Relaxed structures: Ga4Al2N3P3

One point defect at a time was put into Ga4Al2N3P3: Ga-on-P antisite (site 2 of 3); P interstitial. The perfect cell has 36 atoms. Its lattice was held, and the atoms relaxed.

A neutral Ga-on-P antisite (site 2 of 3) in Ga4Al2N3P3 (P3m1), 36-atom cell, relaxed in PBEsol (VASP):
{"group": "P31m", "cell": {"a": 6.028, "c": 17.31}, "sites": [["Al", "1a", 0, 0, 0.533], ["Al", "2b", "1/3", "2/3", 0.5234], ["Al", "3c", 0, 0.3314, 0.994], ["Ga", "1a", 0, 0, 0.134], ["Ga", "1a", 0, 0, 0.3975], ["Ga", "1a", 0, 0, 0.8545], ["Ga", "2b", "1/3", "2/3", 0.1316], ["Ga", "2b", "1/3", "2/3", 0.8578], ["Ga", "3c", 0, 0.3241, 0.3211], ["Ga", "3c", 0, 0.3407, 0.6643], ["N", "1a", 0, 0, 0.0209], ["N", "2b", "1/3", "2/3", 0.0187], ["N", "3c", 0, 0.3312, 0.8857], ["N", "3c", 0, 0.3437, 0.5518], ["P", "1a", 0, 0, 0.7174], ["P", "2b", "1/3", "2/3", 0.3828], ["P", "2b", "1/3", "2/3", 0.7232], ["P", "3c", 0, 0.3361, 0.1889]]}

A neutral P interstitial in Ga4Al2N3P3 (P3m1), 36-atom cell, spin-polarized, relaxed in PBEsol (VASP):
37
Lattice="5.2202 3.0139 0 0 -6.0278 0 0 0 -17.3095" pbc="T T T"
Al 1.712 -5.035 -17.192
Al 3.439 -2.052 -17.196
Al 5.215 0.971 -17.212
N 3.445 -2.058 -15.316
N 0.005 -2.047 -15.329
N 1.722 0.988 -15.317
Ga 3.468 -0.031 -14.854
Ga 5.206 2.983 -14.836
Ga 1.721 -3.06 -14.713
P 0.024 -0.055 -12.513
P 3.514 -0.082 -12.539
P 1.729 -3.139 -12.28
Ga 3.531 -2.065 -11.501
Ga 5.165 0.99 -11.48
Ga 1.791 0.784 -11.426
N 3.557 -1.866 -9.574
N 1.934 0.222 -9.532
N 5.025 1.276 -9.546
Al 1.699 -1.942 -9.11
Al 3.813 -0.071 -8.995
Al 4.864 -2.984 -8.873
P 1.4 -4.295 -8.718
P 1.655 -2.799 -6.741
P 3.486 0.091 -6.633
P 5.143 -3.001 -6.538
Ga 1.702 -4.874 -5.75
Ga 3.405 -1.918 -5.598
Ga 5.178 1.041 -5.482
P 1.699 0.974 -3.383
P 3.429 -2.029 -3.289
P 5.166 0.972 -3.207
Ga 1.712 -3.083 -2.314
Ga 5.195 -3.008 -2.312
Ga 3.393 -0.026 -2.288
N 1.721 -3.053 -0.362
N 3.439 -0.03 -0.327
N 5.198 3 -0.345
